La12In3Al (P4/mmm)

The starting structure is a calculated one from the Alexandria database (agm005922596).

Method
Structure relaxed by r2SCAN in our DFT code. Relaxed separately: the hybrid HSE06 (our DFT code), PBEsol (our DFT code) and the machine-learned potential PET-MAD-S 1.6.

Computing times, on virtual CPUs of a shared AMD EPYC server
Method | k-points | One run
r2SCAN (our DFT code) | 7×7×2 | 85 s on 2 CPUs
r2SCAN (VASP) | 7×7×2 | not given
PBEsol (our DFT code) | 7×7×2 | 93 s on 1 CPU
r2SCAN+SOC (our DFT code) | 7×7×2 | 3.1 min on 4 CPUs
HSE06 (our DFT code) | 7×7×2 | 1.7 min on 12 CPUs
PET-MAD-S 1.6 | n/a | under 1 s on 1 CPU
One run is the wall time to compute the 16-atom cell from scratch, at fixed geometry with those k-points, plus any analysis of its bands, orbitals and charges, which differs between methods.

HSE06 tends to make a metal's bands too wide and its moments too large, so a GGA is often nearer to measurement. The density of states is a broadened average over interpolated bands, and can be 20% or more from the value at the Fermi level itself. The k-mesh alone can make changes of about 3% in the density of states, so its trend here is hardly resolved.

Structure
The crystal is tetragonal (P4/mmm). Its primitive cell in extended XYZ format, in Å:
16
Lattice="5.0475 0 0 0 5.0475 0 0 0 20.2461" pbc="T T T"
Al 2.524 2.524 10.123
In 2.524 2.524 0
In 2.524 2.524 5.097
In 2.524 2.524 15.149
La 0 0 0
La 0 0 10.123
La 0 0 5.133
La 0 0 15.113
La 0 2.524 2.555
La 0 2.524 17.691
La 2.524 0 2.555
La 2.524 0 17.691
La 0 2.524 7.672
La 0 2.524 12.574
La 2.524 0 7.672
La 2.524 0 12.574

Properties
Property | r2SCAN | HSE06 | PBEsol | PET-MAD-S 1.6
Formation energy (eV/atom) | −0.349 | −0.328 | −0.296 | −0.329
Volume per atom (Å³) | 32.24 | 32.74 | 30.26 | 32.54
Bulk modulus (GPa) | n/a | n/a | 44 | n/a
Density of states within 0.4 eV of E_F (states/eV per atom) | 1.17 | 1.01 | 1.20 | n/a
Shear modulus (GPa) | n/a | n/a | 22 | n/a
Debye temperature from elasticity (K) | n/a | n/a | 189 | n/a

It has no band gap in r2SCAN, and the states at the Fermi level are mainly La d. It has none in HSE06 either.

Stability
At 0 K, PET-MAD-S 1.6 finds it unstable, with imaginary vibration at the zone centre (down to 31i cm⁻¹).